Trigonal Ti2ZrVSe8 from first principles

Ti2ZrVSe8 was derived from Hf2ZrVS8 (P-3m1; itself made from HfS2 by substitution) by replacing S by Se, then replacing Hf by Ti.

We optimised the atoms and lattice with plane-wave rVV10 in the DFT code, keeping the symmetry.

Computing times, on virtual CPUs of a shared Intel Xeon (Granite Rapids) server
Method | k-points | One run
rVV10 | 10×10×2 | 82 s on 6 CPUs
One run is the wall time to compute the 12-atom cell from scratch, at fixed geometry with those k-points, plus any analysis of its bands, orbitals and charges, which differs between methods.

The density of states is a broadened average over interpolated bands, and can be 20% or more from the value at the Fermi level itself. Bulk Ti2ZrVSe8 was computed with parallel spins. At its relaxed geometry under rVV10, the lower of two antiparallel starts ends within 15 meV per magnetic atom, so the true order is left open. The geometry comes from the rVV10 functional, which tends to make lattice constants too large, by up to about 3%.

The crystal is trigonal (P-3m1). Its primitive cell in extended XYZ format, in Å:
12
Lattice="-1.8099 3.1348 0 -1.8099 -3.1348 0 0 0 24.2421" pbc="T T T"
Se -1.81 1.045 4.403
Se -1.81 -1.045 1.481
Se -1.81 1.045 10.43
Se -1.81 -1.045 7.471
Se -1.81 1.045 16.771
Se -1.81 -1.045 13.812
Se -1.81 1.045 22.761
Se -1.81 -1.045 19.839
V 0 0 0
Zr 0 0 12.121
Ti 0 0 5.938
Ti 0 0 18.304

Property | rVV10
Formation energy (eV/atom) | −1.004
Spin moment per atom (μB) | 0.09
Volume per atom (Å³) | 22.92
Density of states within 0.4 eV of E_F (states/eV per atom) | 0.43

It has no band gap in rVV10, and the states at the Fermi level are mainly V d, Se p and Ti d.